Computed properties of La3PdGa3Ge2 (P-62m)

The starting structure is a calculated one from the Alexandria database (agm002275109).

r2SCAN: meta-GGA DFT (our DFT code), gave the structure
PBEsol: plane-wave DFT (our DFT code), relaxed for itself
MACE-MPA-0: machine-learned potential, relaxed for itself
HSE06: hybrid DFT (our DFT code), relaxed for itself

Computing times, on virtual CPUs of a shared AMD EPYC server
Method | k-points | One run
r2SCAN (our DFT code) | 6×6×8 | 1.7 min on 1 CPU
r2SCAN (VASP) | 6×6×8 | not given
PBEsol (our DFT code) | 6×6×8 | 72 s on 1 CPU
SCAN+rVV10 (VASP) | 6×6×8 | not given
r2SCAN+SOC (our DFT code) | 6×6×8 | 1.7 min on 2 CPUs
HSE06 (our DFT code) | 6×6×8 | 79 s on 8 CPUs
MACE-MPA-0 | n/a | under 1 s on 1 CPU
PBEsol+DMFT (w2dynamics) | 8×6×6 | not given
One run is the wall time to compute the 9-atom cell from scratch, at fixed geometry with those k-points, plus any analysis of its bands, orbitals and charges, which differs between methods. DMFT's k-points and times are for primitive cells, which can have fewer atoms, and one run covers its bands and all the iterations of its loop.

HSE06 tends to make a metal's bands too wide and its moments too large, so a GGA is often nearer to measurement. The density of states is a broadened average over interpolated bands, and can be 20% or more from the value at the Fermi level itself.

Method | Formation energy (eV/atom) | Bulk modulus (GPa) | Density of states within 0.4 eV of E_F (states/eV per atom) | Shear modulus (GPa)
r2SCAN | −0.819 | n/a | 0.42 | n/a
PBEsol | −0.789 | 78 | 0.44 | 37
MACE-MPA-0 | −0.780 | 62 | n/a | 24
HSE06 | −0.871 | 74 | 0.35 | 37

WC in the program GPAW has no result, as it didn't converge within the allowed steps.

At 0 K, PBEsol finds no imaginary vibration at the zone centre.

{"space_group": "P-62m (No. 189)", "abc_angstrom": [7.332, 7.332, 4.406], "angles": [90, 90, 120], "sites": [["Ga", "3g", 0, 0.7765, 0.5], ["Ge", "2d", 0.3333, 0.6667, 0.5], ["Pd", "1a", 0, 0, 0], ["La", "3f", 0, 0.4085, 0]]}